Relaxed structures: LiCaUF8

One point defect at a time was put into LiCaUF8: F vacancy (3-fold site); He interstitial. The perfect cell has 33 atoms. In each cell the atoms and the lattice relaxed.

LiCaUF8 (I-4), spin-polarized, relaxed in PBEsol:
{"group": "I-4", "cell": {"a": 5.257, "c": 10.801}, "sites": [["Ca", "2d", 0, 0.5, 0.75], ["F", "8g", 0.1685, 0.7985, 0.3454], ["F", "8g", 0.1786, 0.277, 0.9251], ["Li", "2a", 0, 0, 0], ["U", "2b", 0, 0, 0.5]]}

A neutral F vacancy (3-fold site) in LiCaUF8 (I-4), 33-atom cell, spin-polarized, relaxed in PBEsol (doubtful: the result may have an error that comes from the set-up or the analysis):
32
Lattice="-2.6153 2.7134 5.4269 2.6594 -2.6033 5.3951 5.4322 10.7924 0.1288" pbc="T T T"
F 3.811 7.191 1.729
F 1.692 3.588 1.857
Ca 2.668 5.477 2.777
F 4.596 9.785 3.613
F 4.317 4.296 3.875
F 0.974 6.519 3.9
F 0.997 1.269 4.235
F 1.664 -1.223 4.455
F 1.802 9.552 4.642
F 3.647 1.352 4.742
F 1.729 4.239 4.681
F 3.683 6.651 4.651
F 3.589 11.862 4.831
Li 3.203 3.125 4.939
Li 2.655 -2.545 5.414
Li 2.615 8.025 5.449
U 5.396 5.483 5.467
U 5.297 10.637 5.452
U 0.078 5.424 5.568
F 6.532 7.217 6.194
F 4.223 3.774 6.332
F 4.073 9.072 6.288
F -1.169 3.739 6.382
F 1.262 7.13 6.375
F -0.241 1.259 6.922
F 6.465 9.747 7.087
F 1.158 4.455 7.205
F 4.333 6.358 7.158
Ca 5.334 8.086 8.163
Ca 0.033 2.95 8.376
F 3.591 9.147 9.109
F 1.77 1.819 9.265

A neutral He interstitial in LiCaUF8 (I-4), 33-atom cell, spin-polarized, relaxed in PBEsol:
34
Lattice="-2.6312 2.7682 5.4548 2.6889 -2.6593 5.4297 5.0818 10.6183 0.1342" pbc="T T T"
Li 5.055 10.606 0.172
F 3.531 6.918 1.744
F 1.528 3.434 1.815
Ca 2.503 5.208 2.821
He 4.97 7.891 3.15
F 4.278 4.197 3.842
F 0.859 6.343 3.904
F 1.045 1.124 3.961
F 4.199 9.778 3.968
F 1.668 -1.199 4.724
F 1.506 9.384 4.738
F 3.638 1.094 4.751
F 1.617 4.104 4.757
F 3.539 6.438 4.75
F 3.509 11.924 5.019
Li 2.581 2.572 5.401
Li 2.528 7.955 5.498
U 0.039 0.063 5.582
U 5.168 5.203 5.551
U -0.041 5.313 5.601
F 3.99 3.512 6.322
F 1.229 1.733 6.425
F -1.207 3.633 6.436
F 6.322 6.913 6.403
F 1.111 7.019 6.381
F 3.939 8.919 6.396
F 1.098 -0.95 7.194
F 4.126 6.081 7.239
F 1.038 4.453 7.26
F 4.164 11.486 7.469
Ca 5.127 7.872 8.24
Ca 0.027 2.692 8.308
F 1.721 1.585 9.381
F 3.571 8.996 9.408
